Relaxed structures: YNbO4

In YNbO4, one Nb atom in 10 was replaced by Mn or Te. All runs used one cell of 60 atoms, in which the atoms and the lattice relaxed.

YNbO4 (I41/a), relaxed in r2SCAN+rVV10:
{"group": "I4_1/a", "origin": 2, "cell": {"a": 5.183, "c": 10.925}, "sites": [["Nb", "4b", 0, 0.25, 0.625], ["O", "16f", 0.1793, 0.0007, 0.7154], ["Y", "4a", 0, 0.25, 0.125]]}

YNbO4 (I41/a), relaxed in PBEsol0:
{"group": "I4_1/a", "origin": 2, "cell": {"a": 5.145, "c": 10.824}, "sites": [["Nb", "4b", 0, 0.25, 0.625], ["O", "16f", 0.1796, 0.0017, 0.7156], ["Y", "4a", 0, 0.25, 0.125]]}

Mn substituting for Nb in YNbO4 (I41/a), 1 in 10, spin-polarized, relaxed in HSE06:
{"group": "I-4", "cell": {"a": 11.56, "c": 11.011}, "sites": [["Mn", "2a", 0, 0, 0], ["Nb", "2d", 0, 0.5, 0.75], ["Nb", "8g", 0.0998, 0.6986, 0.4982], ["Nb", "8g", 0.1041, 0.2026, 0.2539], ["O", "8g", 0.0189, 0.8659, 0.3364], ["O", "8g", 0.0221, 0.3644, 0.4088], ["O", "8g", 0.0371, 0.3182, 0.159], ["O", "8g", 0.0372, 0.8205, 0.5864], ["O", "8g", 0.0597, 0.8917, 0.0825], ["O", "8g", 0.0628, 0.3791, 0.6599], ["O", "8g", 0.0797, 0.3346, 0.9109], ["O", "8g", 0.0847, 0.8245, 0.8301], ["O", "8g", 0.2188, 0.7673, 0.4114], ["O", "8g", 0.2246, 0.2724, 0.3404], ["Y", "2b", 0, 0, 0.5], ["Y", "2c", 0, 0.5, 0.25], ["Y", "8g", 0.0967, 0.1988, 0.7495], ["Y", "8g", 0.0988, 0.7028, 0.9976]]}

Mn substituting for Nb in YNbO4 (I41/a), 1 in 10, spin-polarized, relaxed in PBEsol:
{"group": "I-4", "cell": {"a": 11.526, "c": 10.919}, "sites": [["Mn", "2a", 0, 0, 0], ["Nb", "2d", 0, 0.5, 0.75], ["Nb", "8g", 0.0998, 0.6983, 0.4981], ["Nb", "8g", 0.1041, 0.2031, 0.2542], ["O", "8g", 0.0204, 0.8653, 0.3377], ["O", "8g", 0.024, 0.363, 0.4066], ["O", "8g", 0.038, 0.32, 0.1568], ["O", "8g", 0.0383, 0.822, 0.5879], ["O", "8g", 0.0592, 0.8901, 0.0839], ["O", "8g", 0.0619, 0.3775, 0.6579], ["O", "8g", 0.078, 0.3359, 0.9088], ["O", "8g", 0.0836, 0.8251, 0.8314], ["O", "8g", 0.2202, 0.7666, 0.4095], ["O", "8g", 0.2265, 0.2715, 0.3423], ["Y", "2b", 0, 0, 0.5], ["Y", "2c", 0, 0.5, 0.25], ["Y", "8g", 0.0964, 0.1988, 0.7496], ["Y", "8g", 0.0989, 0.7028, 0.9975]]}

Mn substituting for Nb in YNbO4 (I41/a), 1 in 10, spin-polarized, relaxed in r2SCAN:
{"group": "I-4", "cell": {"a": 11.585, "c": 11.012}, "sites": [["Mn", "2a", 0, 0, 0], ["Nb", "2d", 0, 0.5, 0.75], ["Nb", "8g", 0.0998, 0.6985, 0.4983], ["Nb", "8g", 0.104, 0.2026, 0.2538], ["O", "8g", 0.0196, 0.8656, 0.337], ["O", "8g", 0.0229, 0.364, 0.4081], ["O", "8g", 0.0372, 0.319, 0.1582], ["O", "8g", 0.0375, 0.8212, 0.5871], ["O", "8g", 0.0593, 0.8909, 0.0832], ["O", "8g", 0.0625, 0.3783, 0.6591], ["O", "8g", 0.0789, 0.3351, 0.91], ["O", "8g", 0.084, 0.8249, 0.8309], ["O", "8g", 0.2195, 0.7669, 0.4106], ["O", "8g", 0.2253, 0.2719, 0.3411], ["Y", "2b", 0, 0, 0.5], ["Y", "2c", 0, 0.5, 0.25], ["Y", "8g", 0.0967, 0.1988, 0.7496], ["Y", "8g", 0.0989, 0.7028, 0.9976]]}

Mn substituting for Nb in YNbO4 (I41/a), 1 in 10, spin-polarized, relaxed in r2SCAN+rVV10:
{"group": "I-4", "cell": {"a": 11.552, "c": 10.956}, "sites": [["Mn", "2a", 0, 0, 0], ["Nb", "2d", 0, 0.5, 0.75], ["Nb", "8g", 0.0997, 0.6984, 0.4983], ["Nb", "8g", 0.104, 0.2027, 0.2539], ["O", "8g", 0.0202, 0.8651, 0.3375], ["O", "8g", 0.0236, 0.3632, 0.4073], ["O", "8g", 0.0378, 0.3196, 0.1574], ["O", "8g", 0.0383, 0.8218, 0.5878], ["O", "8g", 0.0589, 0.8904, 0.0837], ["O", "8g", 0.0618, 0.3777, 0.6584], ["O", "8g", 0.0783, 0.3358, 0.9092], ["O", "8g", 0.0836, 0.8254, 0.8314], ["O", "8g", 0.2199, 0.7664, 0.41], ["O", "8g", 0.226, 0.2713, 0.3417], ["Y", "2b", 0, 0, 0.5], ["Y", "2c", 0, 0.5, 0.25], ["Y", "8g", 0.0966, 0.1988, 0.7496], ["Y", "8g", 0.0989, 0.7028, 0.9976]]}

Mn substituting for Nb in YNbO4 (I41/a), 1 in 10, spin-polarized, relaxed in PBEsol0:
{"group": "I-4", "cell": {"a": 11.467, "c": 10.858}, "sites": [["Mn", "2a", 0, 0, 0], ["Nb", "2d", 0, 0.5, 0.75], ["Nb", "8g", 0.0998, 0.6983, 0.498], ["Nb", "8g", 0.1043, 0.2031, 0.2546], ["O", "8g", 0.0201, 0.8648, 0.3376], ["O", "8g", 0.0238, 0.3624, 0.4067], ["O", "8g", 0.0387, 0.3196, 0.157], ["O", "8g", 0.0391, 0.8216, 0.5877], ["O", "8g", 0.059, 0.8912, 0.0835], ["O", "8g", 0.0614, 0.3779, 0.6581], ["O", "8g", 0.0783, 0.3363, 0.909], ["O", "8g", 0.0843, 0.8253, 0.8309], ["O", "8g", 0.2197, 0.7663, 0.4099], ["O", "8g", 0.2264, 0.2714, 0.3421], ["Y", "2b", 0, 0, 0.5], ["Y", "2c", 0, 0.5, 0.25], ["Y", "8g", 0.0963, 0.1988, 0.7495], ["Y", "8g", 0.0989, 0.703, 0.9975]]}

Te substituting for Nb in YNbO4 (I41/a), 1 in 10, spin-polarized, relaxed in HSE06:
{"group": "I-4", "cell": {"a": 11.618, "c": 11.002}, "sites": [["Nb", "2d", 0, 0.5, 0.75], ["Nb", "8g", 0.0991, 0.1997, 0.2489], ["Nb", "8g", 0.1004, 0.7004, 0.5], ["O", "8g", 0.0195, 0.3652, 0.4118], ["O", "8g", 0.0201, 0.8647, 0.3394], ["O", "8g", 0.0343, 0.8198, 0.5884], ["O", "8g", 0.0358, 0.3214, 0.1612], ["O", "8g", 0.0647, 0.8739, 0.0926], ["O", "8g", 0.065, 0.3802, 0.6613], ["O", "8g", 0.0793, 0.8342, 0.8384], ["O", "8g", 0.0804, 0.335, 0.9109], ["O", "8g", 0.2188, 0.2645, 0.338], ["O", "8g", 0.2207, 0.7656, 0.4117], ["Te", "2a", 0, 0, 0], ["Y", "2b", 0, 0, 0.5], ["Y", "2c", 0, 0.5, 0.25], ["Y", "8g", 0.1, 0.6975, 0.9998], ["Y", "8g", 0.1004, 0.2008, 0.7491]]}

Te substituting for Nb in YNbO4 (I41/a), 1 in 10, spin-polarized, relaxed in PBEsol:
{"group": "I-4", "cell": {"a": 11.583, "c": 10.904}, "sites": [["Nb", "2d", 0, 0.5, 0.75], ["Nb", "8g", 0.0985, 0.1992, 0.2483], ["Nb", "8g", 0.1004, 0.7006, 0.5002], ["O", "8g", 0.0208, 0.3643, 0.4101], ["O", "8g", 0.0219, 0.8633, 0.3419], ["O", "8g", 0.0353, 0.8216, 0.5907], ["O", "8g", 0.0369, 0.3234, 0.1594], ["O", "8g", 0.0623, 0.8711, 0.096], ["O", "8g", 0.0639, 0.3786, 0.6594], ["O", "8g", 0.077, 0.8354, 0.8409], ["O", "8g", 0.0789, 0.3359, 0.9089], ["O", "8g", 0.22, 0.2634, 0.3393], ["O", "8g", 0.2227, 0.7645, 0.4104], ["Te", "2a", 0, 0, 0], ["Y", "2b", 0, 0, 0.5], ["Y", "2c", 0, 0.5, 0.25], ["Y", "8g", 0.0999, 0.6972, 0.0001], ["Y", "8g", 0.1008, 0.2009, 0.749]]}

Te substituting for Nb in YNbO4 (I41/a), 1 in 10, spin-polarized, relaxed in r2SCAN:
{"group": "I-4", "cell": {"a": 11.643, "c": 11.006}, "sites": [["Nb", "2d", 0, 0.5, 0.75], ["Nb", "8g", 0.0992, 0.1998, 0.2491], ["Nb", "8g", 0.1004, 0.7004, 0.4999], ["O", "8g", 0.0203, 0.3647, 0.4109], ["O", "8g", 0.0208, 0.8643, 0.3401], ["O", "8g", 0.0348, 0.8206, 0.589], ["O", "8g", 0.0364, 0.3222, 0.1604], ["O", "8g", 0.0641, 0.8732, 0.0934], ["O", "8g", 0.0644, 0.3794, 0.6605], ["O", "8g", 0.0788, 0.8338, 0.8386], ["O", "8g", 0.0797, 0.3354, 0.9101], ["O", "8g", 0.2198, 0.2645, 0.3388], ["O", "8g", 0.2214, 0.7653, 0.4111], ["Te", "2a", 0, 0, 0], ["Y", "2b", 0, 0, 0.5], ["Y", "2c", 0, 0.5, 0.25], ["Y", "8g", 0.0999, 0.6975, 0.9997], ["Y", "8g", 0.1004, 0.2008, 0.749]]}

Te substituting for Nb in YNbO4 (I41/a), 1 in 10, spin-polarized, relaxed in r2SCAN+rVV10:
{"group": "I-4", "cell": {"a": 11.61, "c": 10.948}, "sites": [["Nb", "2d", 0, 0.5, 0.75], ["Nb", "8g", 0.0992, 0.1998, 0.2491], ["Nb", "8g", 0.1004, 0.7004, 0.5], ["O", "8g", 0.0208, 0.364, 0.4101], ["O", "8g", 0.0214, 0.8637, 0.3409], ["O", "8g", 0.0355, 0.8212, 0.5898], ["O", "8g", 0.0371, 0.3228, 0.1596], ["O", "8g", 0.0632, 0.8726, 0.0943], ["O", "8g", 0.0636, 0.3788, 0.6597], ["O", "8g", 0.0782, 0.8344, 0.8393], ["O", "8g", 0.0791, 0.3359, 0.9094], ["O", "8g", 0.2204, 0.2639, 0.3395], ["O", "8g", 0.222, 0.7647, 0.4105], ["Te", "2a", 0, 0, 0], ["Y", "2b", 0, 0, 0.5], ["Y", "2c", 0, 0.5, 0.25], ["Y", "8g", 0.0999, 0.6975, 0.9998], ["Y", "8g", 0.1004, 0.2008, 0.749]]}

Te substituting for Nb in YNbO4 (I41/a), 1 in 10, spin-polarized, relaxed in PBEsol0:
{"group": "I-4", "cell": {"a": 11.523, "c": 10.844}, "sites": [["Nb", "2d", 0, 0.5, 0.75], ["Nb", "8g", 0.099, 0.1996, 0.2488], ["Nb", "8g", 0.1004, 0.7005, 0.5], ["O", "8g", 0.0207, 0.3637, 0.41], ["O", "8g", 0.0214, 0.8631, 0.3413], ["O", "8g", 0.0358, 0.8211, 0.5903], ["O", "8g", 0.0375, 0.3228, 0.1594], ["O", "8g", 0.0624, 0.8726, 0.0948], ["O", "8g", 0.0634, 0.3789, 0.6596], ["O", "8g", 0.078, 0.8354, 0.8401], ["O", "8g", 0.0792, 0.3363, 0.9092], ["O", "8g", 0.2201, 0.2632, 0.3395], ["O", "8g", 0.2221, 0.7642, 0.4104], ["Te", "2a", 0, 0, 0], ["Y", "2b", 0, 0, 0.5], ["Y", "2c", 0, 0.5, 0.25], ["Y", "8g", 0.0999, 0.6976, 0], ["Y", "8g", 0.1005, 0.2009, 0.749]]}
